Relaxed structures: IrO2

One point defect at a time was put into IrO2: O vacancy; Ir vacancy; H interstitial. The perfect cell has 24 atoms. Its lattice was held, and the atoms relaxed.

A neutral H interstitial in IrO2 (P42/mnm), 24-atom cell, relaxed in r2SCAN (VASP):
25
Lattice="-4.5064 4.5064 0 4.5064 4.5064 0 0 -4.5064 -6.3574" pbc="T T T"
O 1.379 -3.049 -6.342
O -1.376 -1.45 -6.342
Ir -0.012 -0.054 -6.342
Ir -4.45 0.059 -6.342
O 1.32 1.418 -6.342
H -0.405 2.273 -6.342
O -1.157 2.92 -6.342
O 3.616 0.824 -4.757
Ir 2.249 2.237 -4.755
O 0.906 3.676 -4.757
O 0.892 -0.855 -4.747
O -0.905 0.791 -4.744
Ir -2.261 2.22 -4.72
Ir -0.006 -0.025 -3.16
O 1.333 1.414 -3.181
O -1.366 3.062 -3.158
O 3.14 3.062 -3.169
Ir -0.006 4.481 -3.167
O -3.173 1.414 -3.146
O -0.89 0.824 -1.57
Ir -2.257 2.237 -1.572
Ir 2.245 2.22 -1.607
O -3.6 3.676 -1.57
O 0.892 3.651 -1.58
O -0.905 5.297 -1.583

A neutral H interstitial in IrO2 (P42/mnm), 24-atom cell, relaxed in PBEsol (Quantum ESPRESSO):
25
Lattice="-4.4771 4.4771 0 4.4771 4.4771 0 0 -4.4771 -6.3168" pbc="T T T"
O 1.365 -3.028 -6.302
O -1.368 -1.444 -6.302
Ir -0.017 -0.052 -6.302
Ir -4.424 0.053 -6.302
O 1.293 1.427 -6.302
H -0.363 2.227 -6.302
O -1.144 2.892 -6.302
O 0.889 -0.844 -4.718
O -0.905 0.783 -4.711
O 3.588 0.815 -4.728
Ir -2.246 2.207 -4.693
Ir 2.234 2.224 -4.723
O 0.902 3.656 -4.724
O 1.321 1.412 -3.159
Ir -0.006 -0.023 -3.139
O -3.156 1.412 -3.127
O -1.354 3.04 -3.139
O 3.123 3.04 -3.148
Ir -0.006 4.454 -3.147
O -0.889 0.815 -1.559
Ir -2.243 2.224 -1.563
Ir 2.232 2.207 -1.594
O 0.889 3.633 -1.568
O -3.575 3.656 -1.562
O -0.905 5.26 -1.575
